Hexagonal V6SnGe from first principles

The starting structure is that of Mn3Sn (P6_3/mmc), with half of the Sn replaced by Ge and Mn replaced by V in one ordered arrangement.

We optimised the atoms and lattice with plane-wave PBEsol in Quantum ESPRESSO, keeping the symmetry. We then ran rSCAN (GPAW) on the result. For comparison we relaxed it with the machine-learned potential PET-OMAD-S.

Computing times, on virtual CPUs of a shared server
Method | k-points | One run
PBEsol (Quantum ESPRESSO) | 8×8×8 | 2.9 min on 8 CPUs
rSCAN (GPAW) | 8×8×8 | not given
PET-OMAD-S | n/a | under 1 s on 1 CPU
One run is the wall time to compute the 8-atom cell from scratch, at fixed geometry with those k-points, plus any analysis of its bands, orbitals and charges, which differs between methods.

A machine-learned potential finds that this structure, once disturbed, distorts and gains at least 42 meV per atom. The density of states is a broadened average over interpolated bands, and can be 20% or more from the value at the Fermi level itself. The k-mesh alone can make changes of about 3% in the density of states, so its trend here is hardly resolved.

The crystal is hexagonal (P-6m2). Its primitive cell in POSCAR format:
V6SnGe
1.0
5.4475 0 0
-2.7238 4.7177 0
0 0 4.399
V Ge Sn
6 1 1
Direct
0.8507 0.7014 0.5
0.2986 0.1493 0.5
0.8507 0.1493 0.5
0.1665 0.333 0
0.667 0.8335 0
0.1665 0.8335 0
0.3333 0.6667 0.5
0.6667 0.3333 0

At 0 K, PET-OMAD-S finds it unstable against strain.

Formation energy (eV/atom): PBEsol gives −0.113, PET-OMAD-S gives −0.125
Volume per atom (Å³): PBEsol gives 14.13, PET-OMAD-S gives 14.06
Density of states at E_F (states/eV per atom): PBEsol gives 1.24, rSCAN gives 1.09

It has no band gap in PBEsol, and the states at the Fermi level are mainly V d.